Computed properties of Fe5Pt5Pd2 (C2/m)

The starting structure is a calculated one from the Alexandria database (agm005644084).

Method
We optimised the atoms and lattice with plane-wave PBEsol in our DFT code, keeping the symmetry. We then ran r2SCAN (VASP) on the result. For comparison we relaxed it with the machine-learned potential SevenNet-0.

Computing times, on virtual CPUs of a shared AMD EPYC server
Method | k-points | One run
PBEsol (our DFT code) | 12×12×12 | 2.6 min on 12 CPUs
r2SCAN (VASP) | 12×12×12 | not given
MS1 (VASP) | 12×12×12 | not given
SevenNet-0 | n/a | under 1 s on 1 CPU
One run is the wall time to compute the 12-atom cell from scratch, at fixed geometry with those k-points, plus any analysis of its bands, orbitals and charges, which differs between methods.

Bulk Fe5Pt5Pd2 was computed with parallel spins. At its relaxed geometry under PBEsol, the lower of two antiparallel starts ends about 15 meV per magnetic atom higher, and no other order was tried.

Structure
The crystal is monoclinic (C2/m). Its primitive cell in extended XYZ format, in Å:
12
Lattice="0 -2.7068 0 -6.8807 1.3534 -0.0279 -2.0331 1.3534 -8.8503" pbc="T T T"
Fe 0 0 0
Fe -2.156 -1.353 -4.494
Fe -6.757 1.353 -4.384
Fe -5.981 0 -6.606
Fe -2.933 0 -2.272
Pd -5.181 -1.353 -2.22
Pd -3.733 1.353 -6.658
Pt -4.457 0 -4.439
Pt -2.252 -1.353 -0.101
Pt -6.662 1.353 -8.777
Pt -0.703 -1.353 -2.304
Pt -8.211 1.353 -6.574

Stability
At 0 K, SevenNet-0 finds no imaginary vibration in a supercell of 48 atoms.

Properties
Method | Formation energy (eV/atom) | Spin moment per atom (μB) | Volume per atom (Å³) | Bulk modulus (GPa)
PBEsol | −0.113 | 1.40 | 13.72 | n/a
SevenNet-0 | −0.112 | n/a | 13.87 | 148
r2SCAN | n/a | 1.50 | n/a | n/a

It has no band gap in PBEsol, and the states at the Fermi level are mainly Fe d and Pt d. The force field EAM disagrees on the bulk modulus, giving 214 GPa.